Relaxed structures: YTi2Rh2

Films of YTi2Rh2 with (100) faces were cut to different thicknesses. Each has the bulk's composition, and bare surfaces. Indices refer to the conventional cell of the ordered crystal (I4/mmm). The in-plane lattice was held at the bulk's, and all atoms relaxed.

YTi2Rh2 (I4/mmm), relaxed in PBEsol:
{"group": "I4/mmm", "cell": {"a": 4.197, "c": 10.518}, "sites": [["Rh", "4e", 0, 0, 0.3778], ["Ti", "4d", 0, 0.5, 0.25], ["Y", "2a", 0, 0, 0]]}

The (100) surface of YTi2Rh2 (I4/mmm), 4.2 Å film, relaxed in r2SCAN:
10
Lattice="10.6121 0 0 0 4.23 0 0 0 15.0985" pbc="T T F"
Ti 2.672 0 6.475
Ti 7.94 0 6.475
Rh 1.31 2.115 6.737
Rh 9.302 2.115 6.737
Y 5.306 2.115 6.801
Y 0 0 8.297
Rh 3.996 0 8.362
Rh 6.616 0 8.362
Ti 2.634 2.115 8.624
Ti 7.978 2.115 8.624

The (100) surface of YTi2Rh2 (I4/mmm), 4.2 Å film, relaxed in PBEsol:
10
Lattice="10.5179 0 0 0 4.197 0 0 0 15.0985" pbc="T T F"
Ti 2.665 0 6.479
Ti 7.853 0 6.479
Rh 1.3 2.099 6.718
Rh 9.218 2.099 6.718
Y 5.259 2.099 6.848
Y 0 0 8.251
Rh 3.959 0 8.381
Rh 6.559 0 8.381
Ti 2.594 2.099 8.619
Ti 7.924 2.099 8.619

The (100) surface of YTi2Rh2 (I4/mmm), 6.3 Å film, relaxed in r2SCAN:
15
Lattice="10.6121 0 0 0 4.23 0 0 0 17.1969" pbc="T T F"
Ti 2.65 0 6.518
Ti 7.962 0 6.518
Rh 1.308 2.115 6.584
Rh 9.304 2.115 6.584
Y 5.306 2.115 6.843
Y 0 0 8.598
Rh 3.928 0 8.598
Rh 6.684 0 8.598
Ti 2.518 2.115 8.598
Ti 8.094 2.115 8.598
Y 5.306 2.115 10.353
Rh 1.308 2.115 10.613
Rh 9.304 2.115 10.613
Ti 2.65 0 10.678
Ti 7.962 0 10.678

The (100) surface of YTi2Rh2 (I4/mmm), 6.3 Å film, relaxed in PBEsol:
15
Lattice="10.5179 0 0 0 4.197 0 0 0 17.1969" pbc="T T F"
Ti 2.626 0 6.518
Ti 7.892 0 6.518
Rh 1.295 2.099 6.597
Rh 9.223 2.099 6.597
Y 5.259 2.099 6.865
Y 0 0 8.598
Rh 3.905 0 8.598
Rh 6.613 0 8.598
Ti 2.503 2.099 8.598
Ti 8.015 2.099 8.598
Y 5.259 2.099 10.332
Rh 1.295 2.099 10.6
Rh 9.223 2.099 10.6
Ti 2.626 0 10.679
Ti 7.892 0 10.679

The (100) surface of YTi2Rh2 (I4/mmm), 8.4 Å film, relaxed in r2SCAN:
20
Lattice="10.6121 0 0 0 4.23 0 0 0 19.2954" pbc="T T F"
Ti 2.603 0 6.48
Ti 8.009 0 6.48
Rh 1.287 2.115 6.62
Rh 9.325 2.115 6.62
Y 5.306 2.115 6.889
Rh 3.96 0 8.485
Rh 6.652 0 8.485
Y 0 0 8.602
Ti 2.559 2.115 8.587
Ti 8.053 2.115 8.587
Ti 2.747 0 10.708
Ti 7.865 0 10.708
Y 5.306 2.115 10.694
Rh 1.346 2.115 10.811
Rh 9.266 2.115 10.811
Y 0 0 12.406
Rh 4.019 0 12.675
Rh 6.593 0 12.675
Ti 2.703 2.115 12.815
Ti 7.909 2.115 12.815

The (100) surface of YTi2Rh2 (I4/mmm), 8.4 Å film, relaxed in PBEsol:
20
Lattice="10.5179 0 0 0 4.197 0 0 0 19.2954" pbc="T T F"
Ti 2.595 0 6.495
Ti 7.923 0 6.495
Rh 1.278 2.099 6.631
Rh 9.239 2.099 6.631
Y 5.259 2.099 6.906
Rh 3.934 0 8.507
Rh 6.584 0 8.507
Y 0 0 8.578
Ti 2.546 2.099 8.591
Ti 7.972 2.099 8.591
Ti 2.713 0 10.705
Ti 7.805 0 10.705
Y 5.259 2.099 10.717
Rh 1.325 2.099 10.789
Rh 9.193 2.099 10.789
Y 0 0 12.39
Rh 3.981 0 12.664
Rh 6.537 0 12.664
Ti 2.664 2.099 12.8
Ti 7.854 2.099 12.8
